Relaxed structures: GeSi2N4

In GeSi2N4, one N atom in 16 (site 5 of 8) was replaced by C, O or S. All runs used one cell of 28 atoms, in which the atoms and the lattice relaxed.

C substituting for N (site 5 of 8) in GeSi2N4 (Pm), 1 in 16, spin-polarized, relaxed in PBE (Quantum ESPRESSO):
28
Lattice="0 -6.0028 0 7.8883 0 -0.0371 3.912 3.0014 6.7326" pbc="T T T"
N 5.294 -3.003 0.271
N 5.294 0.002 0.271
Si 5.312 -4.502 1.164
Si 5.295 -1.501 1.177
Si 2.319 -4.502 1.542
Si 2.321 -1.501 1.548
N 1.504 -3.004 2.015
N 1.504 0.002 2.015
N 6.766 -4.502 2.108
N 6.776 -1.501 2.078
N 3.938 -4.502 2.221
N 3.925 -1.501 2.259
Ge 7.643 -2.998 2.666
Ge 7.643 -0.003 2.666
Si 4.249 1.501 3.934
Si 4.175 -1.501 3.998
N 5.028 -2.994 4.466
N 7.801 -2.979 4.502
N 5.028 -0.007 4.466
N 7.801 -0.022 4.502
N 10.495 -1.501 4.721
C 10.486 1.501 4.661
Ge 9.526 -2.984 5.172
Ge 9.526 -0.017 5.172
Si 6.413 -2.996 5.555
Si 6.413 -0.005 5.555
N 6.358 -1.501 6.516
N 6.372 1.501 6.515

O substituting for N (site 5 of 8) in GeSi2N4 (Pm), 1 in 16, relaxed in PBE (Quantum ESPRESSO):
28
Lattice="0 -5.9631 0 7.9313 0 -0.032 3.9381 2.9815 6.7565" pbc="T T T"
N 5.311 -2.981 0.285
N 5.311 0 0.285
Si 5.333 -4.472 1.175
Si 5.309 -1.491 1.196
Si 2.329 -4.472 1.556
Si 2.325 -1.491 1.557
N 1.505 -2.986 2.031
N 1.505 0.004 2.031
N 6.783 -4.472 2.134
N 6.806 -1.491 2.072
N 3.955 -4.472 2.236
N 3.932 -1.491 2.275
Ge 7.679 -2.974 2.672
Ge 7.679 -0.007 2.672
Si 4.35 1.491 3.922
Si 4.18 -1.491 4.014
N 5.064 -2.965 4.477
N 7.824 -2.941 4.511
N 5.064 -0.016 4.477
N 7.824 -0.041 4.511
O 2.844 1.491 4.684
N 10.535 -1.491 4.753
Ge 9.553 -3.008 5.2
Ge 9.553 0.026 5.2
Si 6.446 -2.971 5.578
Si 6.446 -0.011 5.578
N 6.404 1.491 6.541
N 6.393 -1.491 6.552

S substituting for N (site 5 of 8) in GeSi2N4 (Pm), 1 in 16, spin-polarized, relaxed in PBE (Quantum ESPRESSO):
28
Lattice="0 -5.9639 0 8.0411 0 -0.108 3.9244 2.9819 6.6378" pbc="T T T"
N 5.193 -2.996 0.201
N 5.193 0.014 0.201
Si 5.255 -4.473 1.099
Si 5.259 -1.491 1.098
Si 2.281 -4.473 1.5
Si 2.286 -1.491 1.47
N 1.437 -2.982 1.929
N 6.806 -1.491 1.913
N 1.437 0 1.929
N 6.779 -4.473 1.97
N 3.888 -4.473 2.24
N 3.89 -1.491 2.182
Ge 7.702 -2.974 2.496
Ge 7.702 -0.008 2.496
Si 4.224 -1.491 3.892
Si 4.493 1.491 3.858
N 5.214 -2.919 4.251
N 7.915 -2.934 4.326
N 5.214 -0.063 4.251
N 7.915 -0.048 4.326
N 10.683 -1.491 4.596
Ge 9.654 -3.021 5.023
Ge 9.654 0.039 5.023
Si 6.555 -2.959 5.411
Si 6.555 -0.023 5.411
S 3.402 1.491 5.702
N 6.453 1.491 6.345
N 6.434 -1.491 6.39
